Relaxed structures: AuCuFe2As2

In AuCuFe2As2, every As atom was replaced by P, Sb or Bi. Each began in the structure of AuCuFe2As2, and the atoms and the lattice relaxed within its symmetry.

AuCuFe2P2 (P-4m2), held on the lattice of AuCuFe2As2, spin-polarized, relaxed in PBE (VASP):
{"group": "P-4m2", "cell": {"a": 3.517, "c": 7.371}, "sites": [["Au", "1d", 0, 0, 0.5], ["Cu", "1c", 0.5, 0.5, 0.5], ["Fe", "2g", 0, 0.5, 0.1991], ["P", "2g", 0, 0.5, 0.8853]]}
